Relaxed structures: CdZnSe2

One point defect at a time was put into CdZnSe2: Cd vacancy (site 1 of 2); Se vacancy (next to 4 Cd); Zn interstitial. The perfect cell has 32 atoms. Its lattice was held, and the atoms relaxed.

A neutral Cd vacancy (site 1 of 2) in CdZnSe2 (P3m1), 32-atom cell, relaxed in PBEsol (VASP):
{"group": "P3m1", "cell": {"a": 8.255, "c": 13.689}, "sites": [["Cd", "1b", "1/3", "2/3", 0.506], ["Cd", "3d", 0.3153, 0.1576, 0.5088], ["Cd", "3d", 0.5069, 0.0137, 0.2384], ["Se", "1a", 0, 0, 0.4152], ["Se", "1a", 0, 0, 0.9375], ["Se", "1b", "1/3", "2/3", 0.1722], ["Se", "1b", "1/3", "2/3", 0.701], ["Se", "3d", 0.298, 0.149, 0.1763], ["Se", "3d", 0.333, 0.1665, 0.7023], ["Se", "3d", 0.5008, 0.0016, 0.9395], ["Se", "3d", 0.5024, 0.0048, 0.4332], ["Zn", "1a", 0, 0, 0.759], ["Zn", "1b", "1/3", "2/3", 0.9933], ["Zn", "3d", 0.0003, 0.5001, 0.759], ["Zn", "3d", 0.3314, 0.1657, 0.9997]]}

A neutral Se vacancy (next to 4 Cd) in CdZnSe2 (P3m1), 32-atom cell, relaxed in PBEsol (VASP):
31
Lattice="8.2554 0 0 -4.1277 7.1494 0 0 0 13.6893" pbc="T T T"
Se 2.006 5.937 2.317
Se 3.832 2.226 2.46
Se 0.042 2.329 2.452
Se -2.101 6.04 2.452
Cd 6.083 1.23 3.248
Cd 4.095 4.672 3.248
Cd -0.043 4.755 3.428
Cd 1.828 1.068 4.042
Se 6.226 1.106 5.917
Se 4.059 4.859 5.917
Se -0.205 4.661 6.056
Cd 0.397 2.018 6.651
Cd -2.192 6.504 6.651
Cd 1.888 5.869 7.017
Cd 4.655 2.7 7.153
Se 0.048 2.375 9.425
Se -2.058 6.022 9.425
Se 4.164 2.417 9.675
Se 2.07 5.974 9.651
Zn -0.03 4.762 10.301
Zn 2.018 1.178 10.352
Zn 6.268 1.227 10.379
Zn 4.186 4.834 10.379
Se 2.045 1.193 12.814
Se -0.055 4.748 12.803
Se 6.184 1.214 12.864
Se 4.132 4.768 12.864
Zn 2.021 5.946 13.56
Zn 0.01 2.374 13.658
Zn 4.081 2.369 13.664
Zn -2.078 5.99 13.658

A neutral Zn interstitial in CdZnSe2 (P3m1), 32-atom cell, relaxed in PBEsol (VASP):
{"group": "P3m1", "cell": {"a": 8.255, "c": 13.689}, "sites": [["Cd", "1a", 0, 0, 0.2423], ["Cd", "1b", "1/3", "2/3", 0.5119], ["Cd", "3d", 0.0042, 0.5021, 0.242], ["Cd", "3d", 0.3334, 0.1667, 0.5072], ["Se", "1a", 0, 0, 0.4342], ["Se", "1a", 0, 0, 0.9481], ["Se", "1b", "1/3", "2/3", 0.1638], ["Se", "1b", "1/3", "2/3", 0.7033], ["Se", "3d", 0.0052, 0.5026, 0.4317], ["Se", "3d", 0.3213, 0.1606, 0.7057], ["Se", "3d", 0.3349, 0.1675, 0.17], ["Se", "3d", 0.5007, 0.0013, 0.9362], ["Zn", "1a", 0, 0, 0.7728], ["Zn", "1b", "1/3", "2/3", 0.9868], ["Zn", "1c", "2/3", "1/3", 0.6131], ["Zn", "3d", 0.3364, 0.1682, 0.9927], ["Zn", "3d", 0.5002, 0.0004, 0.758]]}
